Relaxed structures: BaFe2HfO6

Biaxial strain was applied to BaFe2HfO6 in the (0001) plane. Positive strain is tensile. Indices refer to the conventional cell of the ordered crystal (R3). The atoms and the rest of the lattice relaxed, so that the only stress is the imposed one.

BaFe2HfO6 (R3), -1.2% biaxial strain in the (0001) plane, spin-polarized, relaxed in PBEsol (VASP):
{"group": "R3", "cell": {"a": 5.351, "c": 14.405}, "sites": [["Ba", "3a", 0, 0, 0.5116], ["Fe", "3a", 0, 0, 0.2577], ["Fe", "3a", 0, 0, 0.749], ["Hf", "3a", 0, 0, 0.0459], ["O", "9b", 0.0056, 0.3638, 0.9942], ["O", "9b", 0.1519, 0.8005, 0.8177]]}

BaFe2HfO6 (R3), -2.4% biaxial strain in the (0001) plane, spin-polarized, relaxed in PBEsol (VASP):
{"group": "R3", "cell": {"a": 5.286, "c": 14.562}, "sites": [["Ba", "3a", 0, 0, 0.5128], ["Fe", "3a", 0, 0, 0.2573], ["Fe", "3a", 0, 0, 0.7475], ["Hf", "3a", 0, 0, 0.0466], ["O", "9b", 0.004, 0.3641, 0.9942], ["O", "9b", 0.1554, 0.8053, 0.8178]]}

BaFe2HfO6 (R3), -3.6% biaxial strain in the (0001) plane, spin-polarized, relaxed in PBEsol (VASP):
{"group": "R3", "cell": {"a": 5.221, "c": 14.733}, "sites": [["Ba", "3a", 0, 0, 0.4857], ["Fe", "3a", 0, 0, 0.2537], ["Fe", "3a", 0, 0, 0.7432], ["Hf", "3a", 0, 0, 0.9527], ["O", "9b", 0.0154, 0.5234, 0.5157], ["O", "9b", 0.0312, 0.3361, 0.3392]]}

BaFe2HfO6 (R3), -3.6% biaxial strain in the (0001) plane, other dimensions held, spin-polarized, relaxed in PBEsol (VASP):
{"group": "R3", "cell": {"a": 5.221, "c": 14.261}, "sites": [["Ba", "3a", 0, 0, 0.4892], ["Fe", "3a", 0, 0, 0.2534], ["Fe", "3a", 0, 0, 0.7436], ["Hf", "3a", 0, 0, 0.9548], ["O", "9b", 0.0163, 0.5261, 0.5142], ["O", "9b", 0.0337, 0.3352, 0.3389]]}
